Crystal record: Mg2Cr3O8 (P63mc)

The starting structure is Materials Project mp-1042695.

Method
VASP relaxed the atoms and the lattice in PBE+U, with PBE PAW potentials (O, Mg, Cr_pv), a 520 eV cutoff, Gaussian smearing of 0.05 eV, U = 3.7 eV on Cr d and 5×5×3 k-points along the computed cell's own vectors. r2SCAN was run once at that geometry, with no U, from the same starting spins. Its potential for Cr has the 3p shell in the core. The spins are collinear and spin–orbit coupling is left out, so no moment has an orbital part. An atom's moment is the part within a sphere round it, so the atoms' moments needn't add up to the cell's. In a test, such moments on V to Ni lay typically 0.2 to 0.4 μB from measured ordered moments. In a test, a search of spin orders like the one below ended with antiparallel spins for three in four known antiferromagnets, and with parallel ones for seven in eight ferromagnets.

Computing times, on virtual CPUs of a shared Intel Xeon server
Method | k-points | Work | Runs | Total CPU time
PBE+U (VASP) | 5×5×3 | 1 cell of 26 atoms, relaxed | 4 | 1.7 h
r2SCAN (VASP) | 5×5×3 | 1 cell of 26 atoms, fixed geometry | 1 | 38 min
A total includes any relaxation, mostly from another method's geometry, and further runs for band edges, spin states, other properties or references, whose cells and meshes can differ.

The PBE+U formation energy is against the pure elements, each relaxed by the same method but with no U on Cr. It includes the fitted corrections of Wang et al. (2021) that the Materials Project uses: −0.687 eV for each O and −1.999 eV for each Cr. In a test on known compounds, such values lay typically 0.05 eV per atom from measured enthalpies, and over 0.18 in one case of ten. It doesn't show whether the crystal is stable against other compounds.

Structure
The crystal is hexagonal, P63mc (No. 186), with a = 5.861 Å, c = 9.460 Å. These and the sites are of the conventional cell, and the computed one has 26 atoms.

Element | Site | Position | Spin moment in PBE+U (μB) | Spin moment in r2SCAN (μB)
O | 6c | 0.3247, 0.1624, 0.1478 | −0.17 | −0.20
O | 6c | 0.0379, 0.5190, 0.3631 | −0.06 | −0.05
O | 2a | 0, 0, 0.3531 | −0.01 | 0.03
O | 2b | 1/3, 2/3, 0.1320 | 0.00 | 0.02
Mg | 2b | 2/3, 1/3, 0.0208 | 0.00 | 0.01
Mg | 2b | 2/3, 1/3, 0.4230 | 0.00 | 0.00
Cr | 6c | 0.1634, 0.3269, 0.2440 | 2.24 | 2.22

Results
Net spin moment of the 26-atom cell: PBE+U gives 12.00 μB, r2SCAN gives 12.00 μB
Formation energy: PBE+U gives −2.377 eV/atom
Volume: PBE+U gives 10.82 Å³ per atom

In PBE+U the state given has parallel spins, and a gap at the computed k-points. Its spins started with sizes of 4 μB on Cr. The crystal was first relaxed from a start with parallel spins, and two other patterns of signs were then tried at that geometry. The first state is the one given. The nearest other had antiparallel spins that cancel, and lay 2 meV per atom of Cr above it. So small a difference leaves the true order open. The relaxation kept the symmetry of the atoms and their starting spins. Any distortions of under 0.02 Å were then averaged out.